Crystal record: LuHfZr2 (Cmmm)

This crystal was built from ScHfZr2 (Cmmm) by replacing Sc by Lu.

PBEsol: plane-wave DFT (our DFT code), gave the structure
PET-MAD-S 1.6: machine-learned potential, relaxed for itself

Computing times, on virtual CPUs of a shared AMD EPYC server
Method | k-points | One run
PBEsol (our DFT code) | 8×8×13 | 59 s on 1 CPU
r2SCAN (our DFT code) | 8×8×13 | 91 s on 1 CPU
OFR2 (VASP) | 8×8×13 | not given
HSE06 (our DFT code) | 7×7×11 | 49 s on 6 CPUs
HSE12s (our DFT code) | 7×7×11 | 59 s on 6 CPUs
PET-MAD-S 1.6 | n/a | under 1 s on 1 CPU
One run is the wall time to compute the 4-atom cell from scratch, at fixed geometry with those k-points, plus any analysis of its bands, orbitals and charges, which differs between methods.

The plasma energy is the unscreened one, from the bands' slopes on the Fermi surface, which was sampled on a fine grid of its own, and not on the k-mesh. It is not the plasmon's energy, which is shifted by transitions between bands. Among metals that have been measured, Drude fits to optical data mostly come within 10% of such values for simple and noble metals. They are up to about 40% lower for transition metals and their compounds, and lower still for strongly correlated ones. The mean over directions is a root mean square. Spin-orbit coupling can matter with Hf: in tests on metals with 5d elements, it lowered the plasma energy by 5% typically and 17% at most. The resistivity is only the part that phonons cause in a perfect, ordered crystal, by the Boltzmann equation with harmonic phonons and no thermal expansion. In tests, half of 74 compounds measured 1.1 to 2 times r2SCAN's value, or 1.2 to 2.1 times PBEsol's, in part from their defects. A quarter measured more, carbides often several times as much, and a few about a third less than was computed. Spin-orbit coupling is left out, and can matter with Hf: in tests with Ta, W, Re, Ir and Pt, leaving it out put the resistivity 4 to 36% low. With a mean free path under about 3 nm a real metal's resistivity begins to saturate. That is left out, and may be why PBEsol puts titanium's and vanadium's about 25% high. The mean over directions is the inverse of the mean conductivity, and is near a polycrystal's value.

The crystal is orthorhombic (Cmmm). Its primitive cell in POSCAR format:
LuHfZr2
1.0
3.1967 -4.5175 0
3.1967 4.5175 0
0 0 3.177
Lu Zr Hf
1 2 1
Direct
0 0 0
0 0.5 0.5
0.5 0 0.5
0.5 0.5 0

Formation energy (eV/atom): PBEsol gives 0.080, PET-MAD-S 1.6 gives 0.065
Volume per atom (Å³): PBEsol gives 22.94, PET-MAD-S 1.6 gives 24.11
Resistivity from phonons at 300 K (mean over directions), in μΩ cm: PBEsol gives 47.0
Drude plasma energy (mean over directions), in eV: PBEsol gives 5.46

It has no band gap in PBEsol, and the states at the Fermi level are mainly Zr d and Hf d. It has none in HSE06 or HSE12s either.

At 0 K, PBEsol finds no imaginary vibration in a supercell of 64 atoms, though r2SCAN in our DFT code finds an imaginary vibration in a supercell of 64 atoms, which may only come from too few k-points. In PBEsol it is unstable against its elements.